Relaxed structures: VFe2Pt3

In VFe2Pt3, a fraction x of the Pt atoms was replaced by Ni. Every composition used one cell of 12 atoms with 6 of these sites, and the atoms and the lattice relaxed.

VFe2Pt3 (P4/mmm), spin-polarized, relaxed in PBEsol (VASP):
{"group": "P4/mmm", "cell": {"a": 2.686, "c": 11.231}, "sites": [["Fe", "2g", 0, 0, 0.3356], ["Pt", "1d", 0.5, 0.5, 0.5], ["Pt", "2h", 0.5, 0.5, 0.1662], ["V", "1a", 0, 0, 0]]}
